Relaxed structures: InSn2Te3

Films of InSn2Te3 with (11-20) faces were cut to different thicknesses. Each has the bulk's composition, and bare surfaces. Indices refer to the conventional cell of the ordered crystal (P-3m1). On the cubic axes of the simpler crystal in which In and Sn aren't told apart, (11-20) is of the type {110}. The in-plane lattice was held at the bulk's, and all atoms relaxed.

InSn2Te3 (P-3m1), relaxed in r2SCAN:
{"group": "P-3m1", "cell": {"a": 4.467, "c": 10.947}, "sites": [["In", "1a", 0, 0, 0], ["Sn", "2d", "1/3", "2/3", 0.6692], ["Te", "1b", 0, 0, 0.5], ["Te", "2d", "1/3", "2/3", 0.1657]]}

The (11-20) surface of InSn2Te3 (P-3m1), 4.4 Å film, relaxed in r2SCAN:
12
Lattice="10.9485 0 0 0 7.7381 0 0 0 15.2036" pbc="T T F"
Te 9.055 1.674 6.344
Te 1.894 6.064 6.344
Te 5.474 3.869 6.554
Sn 3.624 1.199 6.737
Sn 7.325 6.539 6.737
In 0 3.869 7.224
In 0 0 7.98
Sn 7.325 2.67 8.467
Sn 3.624 5.068 8.467
Te 5.474 0 8.65
Te 1.894 2.195 8.86
Te 9.055 5.543 8.86

The (11-20) surface of InSn2Te3 (P-3m1), 4.4 Å film, relaxed in PBEsol:
12
Lattice="10.8043 0 0 0 7.6516 0 0 0 15.2036" pbc="T T F"
Te 8.938 1.605 6.331
Te 1.867 6.047 6.331
Te 5.402 3.826 6.49
Sn 3.581 1.175 6.775
Sn 7.223 6.476 6.775
In 0 3.826 7.175
In 0 0 8.028
Sn 7.223 2.651 8.429
Sn 3.581 5.001 8.429
Te 5.402 0 8.713
Te 1.867 2.221 8.873
Te 8.938 5.431 8.873

The (11-20) surface of InSn2Te3 (P-3m1), 6.6 Å film, relaxed in r2SCAN:
18
Lattice="10.9485 0 0 0 7.7381 0 0 0 17.4072" pbc="T T F"
In 0 3.869 6.36
Te 9.156 1.158 6.633
Sn 3.606 1.32 6.616
Te 5.474 3.869 6.578
Sn 7.343 6.418 6.616
Te 1.793 6.58 6.633
In 0 0 8.704
Te 5.474 0 8.704
Te 1.858 2.55 8.704
Sn 7.302 2.576 8.704
Sn 3.646 5.163 8.704
Te 9.09 5.188 8.704
Te 9.156 1.158 10.774
Sn 3.606 1.32 10.791
Te 5.474 3.869 10.829
Sn 7.343 6.418 10.791
Te 1.793 6.58 10.774
In 0 3.869 11.047

The (11-20) surface of InSn2Te3 (P-3m1), 6.6 Å film, relaxed in PBEsol:
18
Lattice="10.8043 0 0 0 7.6516 0 0 0 17.4072" pbc="T T F"
In 0 3.826 6.44
Te 9.031 1.162 6.637
Sn 3.576 1.312 6.623
Te 5.402 3.826 6.581
Sn 7.229 6.339 6.623
Te 1.773 6.49 6.637
In 0 0 8.704
Te 5.402 0 8.704
Te 1.818 2.508 8.704
Sn 7.224 2.552 8.704
Sn 3.581 5.1 8.704
Te 8.986 5.143 8.704
Te 9.031 1.162 10.771
Sn 3.576 1.312 10.784
Te 5.402 3.826 10.827
Sn 7.229 6.339 10.784
Te 1.773 6.49 10.771
In 0 3.826 10.967

The (11-20) surface of InSn2Te3 (P-3m1), 8.8 Å film, relaxed in r2SCAN:
24
Lattice="10.9485 0 0 0 7.7381 0 0 0 19.6109" pbc="T T F"
Te 9.35 1.785 6.129
Te 5.474 3.869 6.059
Te 1.599 5.953 6.129
Sn 3.665 1.376 6.482
Sn 7.283 6.362 6.482
In 0 3.869 7.178
Sn 7.325 2.644 8.1
Sn 3.624 5.094 8.1
In 0 0 8.255
Te 5.474 0 8.327
Te 2.055 2.465 8.692
Te 8.894 5.273 8.692
Te 8.894 1.404 10.919
Te 2.055 6.334 10.919
Te 5.474 3.869 11.284
In 0 3.869 11.356
Sn 3.624 1.225 11.511
Sn 7.325 6.513 11.511
In 0 0 12.433
Sn 7.283 2.493 13.129
Sn 3.665 5.245 13.129
Te 1.599 2.084 13.482
Te 9.35 5.654 13.482
Te 5.474 0 13.552

The (11-20) surface of InSn2Te3 (P-3m1), 8.8 Å film, relaxed in PBEsol:
24
Lattice="10.8043 0 0 0 7.6516 0 0 0 19.6109" pbc="T T F"
Te 5.402 3.826 6.22
Te 9.151 1.615 6.26
Te 1.653 6.037 6.26
Sn 3.618 1.277 6.692
Sn 7.186 6.375 6.692
In 0 3.826 7.137
In 0 0 8.317
Sn 7.218 2.614 8.255
Sn 3.586 5.038 8.255
Te 5.402 0 8.634
Te 1.95 2.445 8.802
Te 8.855 5.207 8.802
Te 8.855 1.381 10.808
Te 1.95 6.27 10.808
Te 5.402 3.826 10.977
In 0 3.826 11.294
Sn 3.586 1.212 11.356
Sn 7.218 6.44 11.356
In 0 0 12.474
Sn 7.186 2.549 12.919
Sn 3.618 5.103 12.919
Te 5.402 0 13.391
Te 1.653 2.211 13.351
Te 9.151 5.44 13.351
